Computed properties of Si5Se6 (C2/m)

Si5Se6 was modelled from Sn5Se6 (C2/m) by replacing Sn by Si.

How was it computed?
The geometry is from r2SCAN (VASP, 450 eV cutoff) under symmetry constraints. Values from PBEsol (VASP) and the machine-learned potential MACE-MPA-0 follow a separate relaxation.

Computing times, on virtual CPUs of a shared AMD EPYC server
Method | k-points | One run
r2SCAN (VASP) | 5×5×5 | 3.6 min on 2 CPUs
PBEsol (VASP) | 5×5×5 | 2.3 min on 1 CPU
OFR2 (VASP) | 5×5×5 | 4.6 min on 1 CPU
HSE06 (VASP) | 6×6×6 | 26 min on 16 CPUs
MACE-MPA-0 | n/a | under 1 s on 1 CPU
One run is the wall time to compute the 11-atom cell from scratch, at fixed geometry with those k-points, plus any analysis of its bands, orbitals and charges, which differs between methods. HSE06 (VASP) takes its exact exchange from every second k-point along each axis.

The density of states is a broadened average over interpolated bands, and can be 20% or more from the value at the Fermi level itself.

Where are the atoms?
data_Si5Se6
_symmetry_space_group_name_H-M 'C2/m'
_symmetry_Int_Tables_number 12
_cell_length_a 6.517
_cell_length_b 11.369
_cell_length_c 6.557
_cell_angle_alpha 90
_cell_angle_beta 108.81
_cell_angle_gamma 90
loop_
_atom_site_label
_atom_site_fract_x
_atom_site_fract_y
_atom_site_fract_z
Se1 0.2352 0 0.7419
Se2 0.2402 0.1686 0.2419
Si1 0 0 0
Si2 0 0.3179 0
Si3 0 0.1525 0.5

What is known of its stability?
At 0 K, MACE-MPA-0 finds it unstable, with imaginary vibration at the zone centre (down to 40i cm⁻¹).

What does the calculation predict?
Formation energy (eV/atom): r2SCAN gives 0.014, PBEsol gives −0.106, MACE-MPA-0 gives −0.045
Volume per atom (Å³): r2SCAN gives 20.90, PBEsol gives 19.90, MACE-MPA-0 gives 21.45
Bulk modulus (GPa): MACE-MPA-0 gives 30
Density of states within 0.4 eV of E_F (states/eV per atom): r2SCAN gives 0.32, PBEsol gives 0.34

It has no band gap in r2SCAN, and the states at the Fermi level are mainly Se p and Si s. It has none in HSE06 either.